Orthorhombic Ta2Al3Pb from first principles

Ta2Al3Pb was modelled from TaSn2 (I4/mcm) by replacing 75% of the Sn by Al in an ordered pattern, then replacing Sn by Pb.

We optimised the atoms and lattice with plane-wave r2SCAN in our DFT code, keeping the symmetry. For comparison we relaxed it with the hybrid HSE06 (our DFT code), PBEsol (our DFT code) and the machine-learned potential PET-MAD-S 1.6.

Computing times, on virtual CPUs of a shared AMD EPYC server
Method | k-points | One run
r2SCAN (our DFT code) | 9×9×9 | 62 s on 1 CPU
r2SCAN (VASP) | 9×9×9 | not given
PBEsol (our DFT code) | 9×9×9 | 49 s on 1 CPU
r2SCAN+SOC (our DFT code) | 9×9×9 | 2.1 min on 2 CPUs
OFR2 (VASP) | 9×9×9 | not given
HSE06 (our DFT code) | 7×7×7 | 48 s on 4 CPUs
PET-MAD-S 1.6 | n/a | 1 s on 1 CPU
One run is the wall time to compute the 6-atom cell from scratch, at fixed geometry with those k-points, plus any analysis of its bands, orbitals and charges, which differs between methods.

HSE06 tends to make a metal's bands too wide and its moments too large, so a GGA is often nearer to measurement. The density of states is a broadened average over interpolated bands, and can be 20% or more from the value at the Fermi level itself.

Orthorhombic, Fmmm (No. 69), with a = 5.661 Å, b = 9.524 Å, c = 9.876 Å
Pb 4a (0, 0, 0)
Al 4b (0, 0, 1/2), 8c (0, 1/4, 1/4)
Ta 8d (1/4, 0, 1/4)

Property | r2SCAN | HSE06 | PBEsol | PET-MAD-S 1.6
Formation energy (eV/atom) | 0.127 | 0.092 | 0.186 | 0.144
Volume per atom (Å³) | 22.19 | 22.13 | 21.88 | 21.99
Bulk modulus (GPa) | n/a | 104 | 102 | 92
Density of states at E_F (states/eV per atom) | 0.31 | 0.22 | 0.37 | n/a
Shear modulus (GPa) | n/a | 49 | 43 | 45
Debye temperature from elasticity (K) | n/a | 289 | 272 | 277
Highest phonon at Γ (cm⁻¹) | 360 | 364 | 360 | 334

It has no band gap in r2SCAN, and the states at the Fermi level are mainly Ta d. It has none in HSE06 either.

At 0 K, r2SCAN finds no imaginary vibration at the zone centre, though PBEsol finds a vibration that is very soft or unstable. In r2SCAN it is unstable against its elements.